Relaxed structures: PtPd2In

The amount of Au in PtPd2In was varied, by putting it in place of one Pd atom in cells of 32, 16 and 8 atoms. In each cell the atoms and the lattice relaxed.

Au substituting for Pd in PtPd2In (P4/mmm), 6.25% Au, relaxed in r2SCAN (VASP):
{"group": "Immm", "cell": {"a": 8.02, "b": 8.103, "c": 15.95}, "sites": [["Au", "2a", 0, 0, 0], ["In", "8l", 0, 0.2503, 0.3754], ["In", "8l", 0, 0.2544, 0.1274], ["Pd", "2b", 0, 0.5, 0.5], ["Pd", "2c", 0, 0, 0.5], ["Pd", "2d", 0, 0.5, 0], ["Pd", "4i", 0, 0, 0.2504], ["Pd", "4j", 0, 0.5, 0.2511], ["Pd", "8k", 0.25, 0.25, 0.25], ["Pd", "8n", 0.2492, 0.2504, 0], ["Pt", "8m", 0.2493, 0, 0.375], ["Pt", "8m", 0.2495, 0, 0.1255]]}

Au substituting for Pd in PtPd2In (P4/mmm), 6.25% Au, relaxed in PBEsol (VASP):
{"group": "Immm", "cell": {"a": 7.97, "b": 8.043, "c": 15.785}, "sites": [["Au", "2a", 0, 0, 0], ["In", "8l", 0, 0.2502, 0.3755], ["In", "8l", 0, 0.2543, 0.1273], ["Pd", "2b", 0, 0.5, 0.5], ["Pd", "2c", 0, 0, 0.5], ["Pd", "2d", 0, 0.5, 0], ["Pd", "4i", 0, 0, 0.2504], ["Pd", "4j", 0, 0.5, 0.2511], ["Pd", "8k", 0.25, 0.25, 0.25], ["Pd", "8n", 0.2492, 0.2505, 0], ["Pt", "8m", 0.2493, 0, 0.375], ["Pt", "8m", 0.2495, 0, 0.1255]]}

Au substituting for Pd in PtPd2In (P4/mmm), 12.5% Au, relaxed in r2SCAN (VASP):
{"group": "Immm", "cell": {"a": 7.978, "b": 8.037, "c": 8.125}, "sites": [["Au", "2c", 0, 0, 0.5], ["In", "8l", 0, 0.2555, 0.2456], ["Pd", "2a", 0, 0, 0], ["Pd", "2b", 0, 0.5, 0.5], ["Pd", "2d", 0, 0.5, 0], ["Pd", "8m", 0.2477, 0, 0.2496], ["Pt", "8n", 0.249, 0.2512, 0.5]]}

Au substituting for Pd in PtPd2In (P4/mmm), 12.5% Au, relaxed in PBEsol (VASP):
{"group": "Immm", "cell": {"a": 7.928, "b": 7.951, "c": 8.067}, "sites": [["Au", "2c", 0, 0, 0.5], ["In", "8l", 0, 0.2553, 0.2457], ["Pd", "2a", 0, 0, 0], ["Pd", "2b", 0, 0.5, 0.5], ["Pd", "2d", 0, 0.5, 0], ["Pd", "8m", 0.2477, 0, 0.2496], ["Pt", "8n", 0.249, 0.2512, 0.5]]}

Au substituting for Pd in PtPd2In (P4/mmm), 25% Au, relaxed in r2SCAN (VASP):
8
Lattice="0 -3.9397 4.0773 4.0938 0 -4.0773 0 3.9397 4.0773" pbc="T T T"
Pd 2.047 0 -2.039
In 2.047 -1.97 0
Pt 0 0 0
In 2.047 1.97 0
Pd 0 -1.97 2.039
Pd 2.047 0 2.039
Au 0 1.97 2.039
Pt 0 0 4.077

Au substituting for Pd in PtPd2In (P4/mmm), 25% Au, relaxed in PBEsol (VASP):
8
Lattice="0 -3.9169 4.0304 4.0654 0 -4.0304 0 3.9169 4.0304" pbc="T T T"
Pd 2.033 0 -2.015
In 2.033 -1.958 0
Pt 0 0 0
In 2.033 1.958 0
Pd 0 -1.958 2.015
Pd 2.033 0 2.015
Au 0 1.958 2.015
Pt 0 0 4.03
